Relaxed structures: GaN

In GaN, one N atom in 18 was replaced by C or O. All runs used one cell of 36 atoms, in which the atoms and the lattice relaxed.

C substituting for N in GaN (P63mc), 1 in 18, relaxed in LAK (VASP):
{"group": "R3m", "cell": {"a": 9.674, "c": 15.814}, "sites": [["C", "3a", 0, 0, 0.9312], ["Ga", "3a", 0, 0, 0.0556], ["Ga", "3a", 0, 0, 0.3888], ["Ga", "3a", 0, 0, 0.7234], ["Ga", "9b", 0.2217, 0.1109, 0.5555], ["Ga", "9b", 0.2218, 0.4436, 0.8898], ["Ga", "9b", 0.222, 0.111, 0.888], ["Ga", "18c", 0.0009, 0.3339, 0.7221], ["N", "3a", 0, 0, 0.264], ["N", "3a", 0, 0, 0.5973], ["N", "9b", 0.2213, 0.4426, 0.4292], ["N", "9b", 0.2215, 0.443, 0.7654], ["N", "9b", 0.2222, 0.4444, 0.0969], ["N", "18c", 0.0014, 0.3339, 0.2638]]}

O substituting for N in GaN (P63mc), 1 in 18, relaxed in PBEsol (VASP):
{"group": "R3m", "cell": {"a": 9.577, "c": 15.633}, "sites": [["Ga", "3a", 0, 0, 0.0609], ["Ga", "3a", 0, 0, 0.3888], ["Ga", "3a", 0, 0, 0.7222], ["Ga", "9b", 0.2185, 0.4371, 0.5542], ["Ga", "9b", 0.2221, 0.111, 0.5557], ["Ga", "9b", 0.2221, 0.4442, 0.8892], ["Ga", "18c", 0.0005, 0.3335, 0.0557], ["N", "3a", 0, 0, 0.2633], ["N", "3a", 0, 0, 0.5971], ["N", "9b", 0.2219, 0.1109, 0.7636], ["N", "9b", 0.222, 0.444, 0.7634], ["N", "9b", 0.222, 0.111, 0.4304], ["N", "18c", 0.0003, 0.3339, 0.5972], ["O", "3a", 0, 0, 0.9309]]}

O substituting for N in GaN (P63mc), 1 in 18, relaxed in LAK (VASP):
{"group": "R3m", "cell": {"a": 9.7, "c": 15.823}, "sites": [["Ga", "3a", 0, 0, 0.055], ["Ga", "3a", 0, 0, 0.3884], ["Ga", "3a", 0, 0, 0.7293], ["Ga", "9b", 0.2189, 0.4378, 0.2211], ["Ga", "9b", 0.2217, 0.4433, 0.5563], ["Ga", "9b", 0.222, 0.111, 0.222], ["Ga", "18c", 0.0003, 0.3334, 0.7221], ["N", "3a", 0, 0, 0.2634], ["N", "3a", 0, 0, 0.9296], ["N", "9b", 0.2216, 0.1108, 0.4303], ["N", "9b", 0.2218, 0.4437, 0.4304], ["N", "9b", 0.2221, 0.1111, 0.0967], ["N", "18c", 0.0006, 0.3338, 0.2638], ["O", "3a", 0, 0, 0.5984]]}
